Relaxed structures: Sn5Ge4Si

In Sn5Ge4Si, one Sn atom in 15 (site 3 of 5) was replaced by Ga, In or Sb. All runs used one cell of 30 atoms, in which the atoms and the lattice relaxed.

Sn5Ge4Si (Cm), relaxed in PBEsol:
{"group": "Cm", "cell": {"a": 7.448, "b": 4.307, "c": 17.843, "beta": 98.06}, "sites": [["Ge", "2a", 0.0999, 0.5, 0.7996], ["Ge", "2a", 0.1463, 0.5, 0.9391], ["Ge", "2a", 0.2064, 0, 0.6194], ["Ge", "2a", 0.2527, 0, 0.759], ["Si", "2a", 0.0457, 0, 0.1368], ["Sn", "2a", 0.3033, 0.5, 0.4095], ["Sn", "2a", 0.3559, 0.5, 0.5688], ["Sn", "2a", 0.3952, 0, 0.1843], ["Sn", "2a", 0.4477, 0, 0.344], ["Sn", "2a", 0.4968, 0.5, 0.9896]]}

Ga substituting for Sn (site 3 of 5) in Sn5Ge4Si (Cm), 1 in 15, relaxed in PBEsol:
30
Lattice="-0.0017 -7.3929 0.0001 -6.3999 3.695 -0.0001 2.1329 -1.2315 -17.6479" pbc="T T T"
Si -0.003 -4.928 -15.218
Si -2.134 -1.232 -15.22
Si -4.268 2.464 -15.218
Sn -4.268 -2.462 -14.356
Sn 0.001 -2.465 -14.356
Sn -2.137 1.23 -14.356
Sn 0.14 -2.546 -11.539
Sn -4.268 -2.301 -11.54
Sn -2.276 1.15 -11.54
Sn -2.135 -3.697 -10.449
Sn 0 0 -10.449
Ga -4.267 -0.001 -10.341
Sn -4.266 -0.001 -7.724
Sn -2.135 -3.697 -7.635
Sn 0 0 -7.635
Ge 0.018 -4.918 -6.737
Ge -2.151 -1.223 -6.737
Ge -4.266 2.441 -6.737
Ge 0.001 -4.926 -4.276
Ge -2.135 -1.232 -4.276
Ge -4.267 2.46 -4.276
Ge -2.133 -6.161 -3.548
Ge -4.267 -2.467 -3.548
Ge -0.002 -2.464 -3.54
Ge -2.135 -6.16 -1.088
Ge -4.268 -2.466 -1.088
Ge -0.002 -2.463 -1.078
Sn -0.002 -7.388 -0.168
Sn -2.138 -3.699 -0.168
Sn -4.263 -0.003 -0.171

In substituting for Sn (site 3 of 5) in Sn5Ge4Si (Cm), 1 in 15, relaxed in PBEsol:
30
Lattice="-0.001 -7.4104 -0.0001 -6.4161 3.7043 0.0002 2.1394 -1.2352 -17.798" pbc="T T T"
Si 0.006 -4.937 -15.391
Si -2.145 -1.232 -15.382
Si -4.277 2.462 -15.39
Sn -2.131 -6.17 -14.531
Sn -4.279 -2.481 -14.531
Sn -0.006 -2.467 -14.531
Sn 0.065 -2.508 -11.714
Sn -4.279 -2.399 -11.713
Sn -2.201 1.2 -11.713
Sn -2.138 -3.704 -10.522
Sn 0 -0.002 -10.522
In -4.276 -0.002 -10.369
Sn -2.139 -3.705 -7.684
Sn 0 -0.001 -7.684
Sn -4.277 -0.001 -7.622
Ge -4.278 -4.936 -6.747
Ge -0.005 -4.944 -6.747
Ge -2.134 -1.238 -6.746
Ge -4.278 -4.929 -4.284
Ge -0.011 -4.947 -4.284
Ge -2.129 -1.241 -4.283
Ge -4.278 -2.465 -3.557
Ge 0.005 -2.473 -3.559
Ge -2.143 1.232 -3.557
Ge -4.278 -2.466 -1.095
Ge 0.003 -2.472 -1.099
Ge -2.143 1.233 -1.095
Sn -2.138 -3.705 -0.194
Sn -4.279 0 -0.181
Sn 0 -0.001 -0.194

Sb substituting for Sn (site 3 of 5) in Sn5Ge4Si (Cm), 1 in 15, relaxed in PBEsol:
30
Lattice="0.0024 -7.4778 0.0016 -6.4796 3.741 -0.0031 2.1534 -1.2433 -17.675" pbc="T T T"
Si -4.325 -4.97 -15.276
Si -0.014 -4.985 -15.274
Si -2.159 -1.246 -15.276
Sn -4.327 -2.472 -14.464
Sn 0.004 -2.494 -14.462
Sn -2.181 1.245 -14.464
Sn -2.131 -6.215 -11.623
Sn -4.319 -2.522 -11.625
Sn -0.029 -2.475 -11.624
Sn -2.16 -3.737 -10.405
Sb -4.322 0.003 -10.437
Sn -0.002 0.001 -10.405
Sn -2.159 -3.738 -7.584
Sn 0 0.001 -7.584
Sn -4.318 0.001 -7.536
Ge -4.319 -4.97 -6.7
Ge -0.011 -4.991 -6.698
Ge -2.147 -1.253 -6.699
Ge 0.006 -4.982 -4.226
Ge -2.165 -1.242 -4.227
Ge -4.32 2.489 -4.229
Ge -2.159 -6.229 -3.559
Ge -4.321 -2.491 -3.56
Ge -0.002 -2.491 -3.554
Ge -4.319 -2.491 -1.091
Ge 0 -2.492 -1.082
Ge -2.161 1.248 -1.091
Sn 0.001 -7.475 -0.206
Sn -2.162 -3.738 -0.207
Sn -4.319 0.001 -0.209
